Relaxed structures: Be3CdHg3S7

A uniaxial stress strained Be3CdHg3S7 along [0001]. Positive strain is tensile. Indices refer to the conventional cell of the ordered crystal (R3m). The atoms and the rest of the lattice relaxed, so that the only stress is the imposed one.

Be3CdHg3S7 (R3m), -1% uniaxial strain along [0001], relaxed in r2SCAN (VASP):
{"group": "R3m", "cell": {"a": 3.825, "c": 68.065}, "sites": [["Be", "3a", 0, 0, 0.4331], ["Be", "3a", 0, 0, 0.5659], ["Be", "3a", 0, 0, 0.8597], ["Cd", "3a", 0, 0, 0.2793], ["Hg", "3a", 0, 0, 0.0005], ["Hg", "3a", 0, 0, 0.1477], ["Hg", "3a", 0, 0, 0.7214], ["S", "3a", 0, 0, 0.0364], ["S", "3a", 0, 0, 0.184], ["S", "3a", 0, 0, 0.3155], ["S", "3a", 0, 0, 0.4631], ["S", "3a", 0, 0, 0.5958], ["S", "3a", 0, 0, 0.7578], ["S", "3a", 0, 0, 0.8899]]}

Be3CdHg3S7 (R3m), -1% uniaxial strain along [0001], relaxed in PBEsol (VASP):
{"group": "R3m", "cell": {"a": 3.801, "c": 67.427}, "sites": [["Be", "3a", 0, 0, 0.4329], ["Be", "3a", 0, 0, 0.5657], ["Be", "3a", 0, 0, 0.8595], ["Cd", "3a", 0, 0, 0.2793], ["Hg", "3a", 0, 0, 0.0004], ["Hg", "3a", 0, 0, 0.1477], ["Hg", "3a", 0, 0, 0.7214], ["S", "3a", 0, 0, 0.0365], ["S", "3a", 0, 0, 0.1841], ["S", "3a", 0, 0, 0.3156], ["S", "3a", 0, 0, 0.4631], ["S", "3a", 0, 0, 0.5959], ["S", "3a", 0, 0, 0.7579], ["S", "3a", 0, 0, 0.89]]}

Be3CdHg3S7 (R3m), -0.5% uniaxial strain along [0001], relaxed in r2SCAN (VASP):
{"group": "R3m", "cell": {"a": 3.817, "c": 68.409}, "sites": [["Be", "3a", 0, 0, 0.1403], ["Be", "3a", 0, 0, 0.4341], ["Be", "3a", 0, 0, 0.5668], ["Cd", "3a", 0, 0, 0.7207], ["Hg", "3a", 0, 0, 0.2785], ["Hg", "3a", 0, 0, 0.8522], ["Hg", "3a", 0, 0, 0.9995], ["S", "3a", 0, 0, 0.1102], ["S", "3a", 0, 0, 0.2423], ["S", "3a", 0, 0, 0.4043], ["S", "3a", 0, 0, 0.537], ["S", "3a", 0, 0, 0.6846], ["S", "3a", 0, 0, 0.816], ["S", "3a", 0, 0, 0.9636]]}

Be3CdHg3S7 (R3m), -0.5% uniaxial strain along [0001], relaxed in PBEsol (VASP):
{"group": "R3m", "cell": {"a": 3.793, "c": 67.767}, "sites": [["Be", "3a", 0, 0, 0.433], ["Be", "3a", 0, 0, 0.5657], ["Be", "3a", 0, 0, 0.8595], ["Cd", "3a", 0, 0, 0.2793], ["Hg", "3a", 0, 0, 0.0005], ["Hg", "3a", 0, 0, 0.1478], ["Hg", "3a", 0, 0, 0.7215], ["S", "3a", 0, 0, 0.0365], ["S", "3a", 0, 0, 0.1841], ["S", "3a", 0, 0, 0.3155], ["S", "3a", 0, 0, 0.4631], ["S", "3a", 0, 0, 0.5958], ["S", "3a", 0, 0, 0.7579], ["S", "3a", 0, 0, 0.8899]]}

Be3CdHg3S7 (R3m), +0.5% uniaxial strain along [0001], relaxed in r2SCAN (VASP):
{"group": "R3m", "cell": {"a": 3.803, "c": 69.096}, "sites": [["Be", "3a", 0, 0, 0.1402], ["Be", "3a", 0, 0, 0.4341], ["Be", "3a", 0, 0, 0.5668], ["Cd", "3a", 0, 0, 0.7206], ["Hg", "3a", 0, 0, 0.2784], ["Hg", "3a", 0, 0, 0.852], ["Hg", "3a", 0, 0, 0.9993], ["S", "3a", 0, 0, 0.1103], ["S", "3a", 0, 0, 0.2424], ["S", "3a", 0, 0, 0.4044], ["S", "3a", 0, 0, 0.5371], ["S", "3a", 0, 0, 0.6847], ["S", "3a", 0, 0, 0.8161], ["S", "3a", 0, 0, 0.9637]]}

Be3CdHg3S7 (R3m), +0.5% uniaxial strain along [0001], relaxed in PBEsol (VASP):
{"group": "R3m", "cell": {"a": 3.778, "c": 68.448}, "sites": [["Be", "3a", 0, 0, 0.4331], ["Be", "3a", 0, 0, 0.5658], ["Be", "3a", 0, 0, 0.8596], ["Cd", "3a", 0, 0, 0.2794], ["Hg", "3a", 0, 0, 0.0006], ["Hg", "3a", 0, 0, 0.1479], ["Hg", "3a", 0, 0, 0.7216], ["S", "3a", 0, 0, 0.0364], ["S", "3a", 0, 0, 0.184], ["S", "3a", 0, 0, 0.3154], ["S", "3a", 0, 0, 0.463], ["S", "3a", 0, 0, 0.5956], ["S", "3a", 0, 0, 0.7578], ["S", "3a", 0, 0, 0.8898]]}

Be3CdHg3S7 (R3m), +1% uniaxial strain along [0001], relaxed in r2SCAN (VASP):
{"group": "R3m", "cell": {"a": 3.796, "c": 69.44}, "sites": [["Be", "3a", 0, 0, 0.4333], ["Be", "3a", 0, 0, 0.566], ["Be", "3a", 0, 0, 0.8598], ["Cd", "3a", 0, 0, 0.2795], ["Hg", "3a", 0, 0, 0.0007], ["Hg", "3a", 0, 0, 0.1481], ["Hg", "3a", 0, 0, 0.7217], ["S", "3a", 0, 0, 0.0362], ["S", "3a", 0, 0, 0.1839], ["S", "3a", 0, 0, 0.3152], ["S", "3a", 0, 0, 0.4629], ["S", "3a", 0, 0, 0.5955], ["S", "3a", 0, 0, 0.7576], ["S", "3a", 0, 0, 0.8897]]}

Be3CdHg3S7 (R3m), +1% uniaxial strain along [0001], relaxed in PBEsol (VASP):
{"group": "R3m", "cell": {"a": 3.77, "c": 68.789}, "sites": [["Be", "3a", 0, 0, 0.4331], ["Be", "3a", 0, 0, 0.5658], ["Be", "3a", 0, 0, 0.8596], ["Cd", "3a", 0, 0, 0.2795], ["Hg", "3a", 0, 0, 0.0007], ["Hg", "3a", 0, 0, 0.148], ["Hg", "3a", 0, 0, 0.7216], ["S", "3a", 0, 0, 0.0363], ["S", "3a", 0, 0, 0.1839], ["S", "3a", 0, 0, 0.3154], ["S", "3a", 0, 0, 0.4629], ["S", "3a", 0, 0, 0.5956], ["S", "3a", 0, 0, 0.7577], ["S", "3a", 0, 0, 0.8898]]}

Be3CdHg3S7 (R3m), +1% uniaxial strain along [0001], other dimensions held, relaxed in r2SCAN (VASP):
{"group": "R3m", "cell": {"a": 3.81, "c": 69.44}, "sites": [["Be", "3a", 0, 0, 0.4333], ["Be", "3a", 0, 0, 0.566], ["Be", "3a", 0, 0, 0.8598], ["Cd", "3a", 0, 0, 0.2795], ["Hg", "3a", 0, 0, 0.0007], ["Hg", "3a", 0, 0, 0.148], ["Hg", "3a", 0, 0, 0.7216], ["S", "3a", 0, 0, 0.0362], ["S", "3a", 0, 0, 0.1839], ["S", "3a", 0, 0, 0.3153], ["S", "3a", 0, 0, 0.4629], ["S", "3a", 0, 0, 0.5956], ["S", "3a", 0, 0, 0.7576], ["S", "3a", 0, 0, 0.8897]]}

Be3CdHg3S7 (R3m), +1% uniaxial strain along [0001], other dimensions held, relaxed in PBEsol (VASP):
{"group": "R3m", "cell": {"a": 3.785, "c": 68.789}, "sites": [["Be", "3a", 0, 0, 0.4331], ["Be", "3a", 0, 0, 0.5658], ["Be", "3a", 0, 0, 0.8596], ["Cd", "3a", 0, 0, 0.2795], ["Hg", "3a", 0, 0, 0.0006], ["Hg", "3a", 0, 0, 0.1479], ["Hg", "3a", 0, 0, 0.7216], ["S", "3a", 0, 0, 0.0363], ["S", "3a", 0, 0, 0.1839], ["S", "3a", 0, 0, 0.3154], ["S", "3a", 0, 0, 0.463], ["S", "3a", 0, 0, 0.5957], ["S", "3a", 0, 0, 0.7577], ["S", "3a", 0, 0, 0.8898]]}
